Relaxed structures: Pt2GeSi

Films of Pt2GeSi were cut with (010) or (110) faces. Each has the bulk's composition, and bare surfaces. Indices refer to the conventional cell of the ordered crystal (Pmc21). The in-plane lattice was held at the bulk's, and all atoms relaxed.

Pt2GeSi (Pmc21), relaxed in LDA:
{"group": "Pmc2_1", "cell": {"a": 3.638, "b": 5.969, "c": 5.626}, "sites": [["Ge", "2a", 0, 0.3396, 0.1817], ["Pt", "2a", 0, 0.0498, 0.497], ["Pt", "2b", 0.5, 0.4319, 0.5042], ["Si", "2b", 0.5, 0.1636, 0.8171]]}

The (010) surface of Pt2GeSi (Pmc21), 11.9 Å film, relaxed in LDA:
16
Lattice="5.6263 0 0 0 3.6384 0 0 0 24.1254" pbc="T T F"
Pt 5.525 1.819 6.847
Ge 3.841 0 6.853
Si 1.947 1.819 7.92
Pt 5.561 0 8.888
Pt 2.769 0 9.302
Si 4.591 1.819 10.06
Ge 1.056 0 11.105
Pt 2.842 1.819 11.639
Pt 0.029 1.819 12.487
Ge 3.869 0 13.02
Si 1.778 1.819 14.065
Pt 5.582 0 14.824
Pt 2.748 0 15.238
Si 4.76 1.819 16.206
Ge 1.027 0 17.272
Pt 2.712 1.819 17.279

The (110) surface of Pt2GeSi (Pmc21), 9.3 Å film, relaxed in LDA:
24
Lattice="5.6263 0 0 0 6.991 0 0 0 21.3237" pbc="T T F"
Ge 3.796 3.809 6.375
Si 4.569 0.43 6.724
Pt 5.567 5.289 7.549
Pt 2.815 5.961 7.5
Pt 5.599 2.473 7.596
Pt 2.891 1.825 7.886
Si 1.753 3.914 8.274
Ge 1.01 0.354 8.506
Ge 4.017 5.521 9.589
Si 4.598 2.092 9.726
Pt 2.704 3.563 10.434
Pt 2.878 0.573 10.519
Pt 0.065 0.012 10.805
Pt 5.518 4.012 10.889
Si 1.785 5.484 11.597
Ge 1.204 2.054 11.734
Ge 3.823 0.231 12.818
Si 4.566 3.662 13.05
Pt 0.078 5.751 13.437
Pt 2.786 5.103 13.728
Pt 0.002 1.615 13.824
Pt 2.754 2.287 13.775
Si 1.756 0.155 14.599
Ge 0.983 3.767 14.948
